Relaxed structures: InBO3

A uniaxial stress strained InBO3 along [1-100]. Positive strain is tensile. The atoms and the rest of the lattice relaxed, so that the only stress is the imposed one.

InBO3 (R-3c), relaxed in PBEsol (Quantum ESPRESSO):
{"group": "R-3c", "cell": {"a": 4.843, "c": 15.423}, "sites": [["B", "6a", 0, 0, 0.25], ["In", "6b", 0, 0, 0], ["O", "18e", 0, 0.2852, 0.25]]}

InBO3 (R-3c), -2% uniaxial strain along [1-100], relaxed in r2SCAN (VASP):
{"group": "C2/c", "cell": {"a": 8.233, "b": 4.88, "c": 5.915, "beta": 118.16}, "sites": [["B", "4e", 0, 0.2508, 0.75], ["In", "4d", 0.25, 0.25, 0.5], ["O", "4e", 0, 0.0316, 0.25], ["O", "8f", 0.1439, 0.3937, 0.7497]]}

InBO3 (R-3c), -2% uniaxial strain along [1-100], relaxed in PBEsol (Quantum ESPRESSO):
{"group": "C2/c", "cell": {"a": 8.221, "b": 4.874, "c": 5.888, "beta": 118.26}, "sites": [["B", "4e", 0, 0.2508, 0.75], ["In", "4d", 0.25, 0.25, 0.5], ["O", "4e", 0, 0.0324, 0.25], ["O", "8f", 0.1443, 0.3942, 0.7495]]}

InBO3 (R-3c), -2% uniaxial strain along [1-100], relaxed in LDA (CP2K):
{"group": "C2/c", "cell": {"a": 8.198, "b": 4.86, "c": 5.852, "beta": 118.38}, "sites": [["B", "4e", 0, 0.251, 0.75], ["In", "4d", 0.25, 0.25, 0.5], ["O", "4e", 0, 0.0319, 0.25], ["O", "8f", 0.1441, 0.3941, 0.7498]]}

InBO3 (R-3c), -1% uniaxial strain along [1-100], relaxed in r2SCAN (VASP):
{"group": "C2/c", "cell": {"a": 8.317, "b": 4.865, "c": 5.897, "beta": 118.29}, "sites": [["B", "4e", 0, 0.2503, 0.75], ["In", "4d", 0.25, 0.25, 0.5], ["O", "4e", 0, 0.033, 0.25], ["O", "8f", 0.143, 0.3928, 0.7499]]}

InBO3 (R-3c), -1% uniaxial strain along [1-100], relaxed in PBEsol (Quantum ESPRESSO):
{"group": "C2/c", "cell": {"a": 8.305, "b": 4.859, "c": 5.87, "beta": 118.38}, "sites": [["B", "4e", 0, 0.2503, 0.75], ["In", "4d", 0.25, 0.25, 0.5], ["O", "4e", 0, 0.0339, 0.25], ["O", "8f", 0.1435, 0.3933, 0.7499]]}

InBO3 (R-3c), -1% uniaxial strain along [1-100], relaxed in LDA (CP2K):
{"group": "C2/c", "cell": {"a": 8.282, "b": 4.845, "c": 5.832, "beta": 118.5}, "sites": [["B", "4e", 0, 0.2504, 0.75], ["In", "4d", 0.25, 0.25, 0.5], ["O", "4e", 0, 0.0334, 0.25], ["O", "8f", 0.1432, 0.3931, 0.75]]}

InBO3 (R-3c), +1% uniaxial strain along [1-100], relaxed in r2SCAN (VASP):
{"group": "C2/c", "cell": {"a": 8.485, "b": 4.835, "c": 5.866, "beta": 118.61}, "sites": [["B", "4e", 0, 0.2497, 0.75], ["In", "4d", 0.25, 0.25, 0.5], ["O", "4e", 0, 0.0354, 0.25], ["O", "8f", 0.1413, 0.3914, 0.7501]]}

InBO3 (R-3c), +1% uniaxial strain along [1-100], relaxed in PBEsol (Quantum ESPRESSO):
{"group": "C2/c", "cell": {"a": 8.473, "b": 4.828, "c": 5.839, "beta": 118.71}, "sites": [["B", "4e", 0, 0.2497, 0.75], ["In", "4d", 0.25, 0.25, 0.5], ["O", "4e", 0, 0.0363, 0.25], ["O", "8f", 0.1417, 0.3919, 0.7501]]}

InBO3 (R-3c), +1% uniaxial strain along [1-100], relaxed in LDA (CP2K):
{"group": "C2/c", "cell": {"a": 8.449, "b": 4.815, "c": 5.798, "beta": 118.83}, "sites": [["B", "4e", 0, 0.2497, 0.75], ["In", "4d", 0.25, 0.25, 0.5], ["O", "4e", 0, 0.0358, 0.25], ["O", "8f", 0.1414, 0.3916, 0.75]]}

InBO3 (R-3c), +2% uniaxial strain along [1-100], relaxed in r2SCAN (VASP):
{"group": "C2/c", "cell": {"a": 8.569, "b": 4.821, "c": 5.853, "beta": 118.8}, "sites": [["B", "4e", 0, 0.2495, 0.75], ["In", "4d", 0.25, 0.25, 0.5], ["O", "4e", 0, 0.0365, 0.25], ["O", "8f", 0.1404, 0.3908, 0.7503]]}

InBO3 (R-3c), +2% uniaxial strain along [1-100], relaxed in PBEsol (Quantum ESPRESSO):
{"group": "C2/c", "cell": {"a": 8.557, "b": 4.813, "c": 5.826, "beta": 118.9}, "sites": [["B", "4e", 0, 0.2495, 0.75], ["In", "4d", 0.25, 0.25, 0.5], ["O", "4e", 0, 0.0374, 0.25], ["O", "8f", 0.1409, 0.3913, 0.7503]]}

InBO3 (R-3c), +2% uniaxial strain along [1-100], relaxed in LDA (CP2K):
{"group": "C2/c", "cell": {"a": 8.533, "b": 4.8, "c": 5.784, "beta": 119.02}, "sites": [["B", "4e", 0, 0.2495, 0.75], ["In", "4d", 0.25, 0.25, 0.5], ["O", "4e", 0, 0.037, 0.25], ["O", "8f", 0.1406, 0.391, 0.7501]]}

InBO3 (R-3c), +2% uniaxial strain along [1-100], other dimensions held, relaxed in r2SCAN (VASP):
{"group": "C2/c", "cell": {"a": 8.569, "b": 4.85, "c": 5.907, "beta": 118.92}, "sites": [["B", "4e", 0, 0.2499, 0.75], ["In", "4d", 0.25, 0.25, 0.5], ["O", "4e", 0, 0.4651, 0.25], ["O", "8f", 0.1405, 0.1089, 0.7501]]}

InBO3 (R-3c), +2% uniaxial strain along [1-100], other dimensions held, relaxed in PBEsol (Quantum ESPRESSO):
{"group": "C2/c", "cell": {"a": 8.557, "b": 4.843, "c": 5.879, "beta": 119.02}, "sites": [["B", "4e", 0, 0.2498, 0.75], ["In", "4d", 0.25, 0.25, 0.5], ["O", "4e", 0, 0.4643, 0.25], ["O", "8f", 0.1409, 0.1084, 0.7501]]}

InBO3 (R-3c), +2% uniaxial strain along [1-100], other dimensions held, relaxed in LDA (CP2K):
{"group": "C2/c", "cell": {"a": 8.533, "b": 4.83, "c": 5.842, "beta": 119.14}, "sites": [["B", "4e", 0, 0.2499, 0.75], ["In", "4d", 0.25, 0.25, 0.5], ["O", "4e", 0, 0.4646, 0.25], ["O", "8f", 0.1407, 0.1088, 0.7499]]}
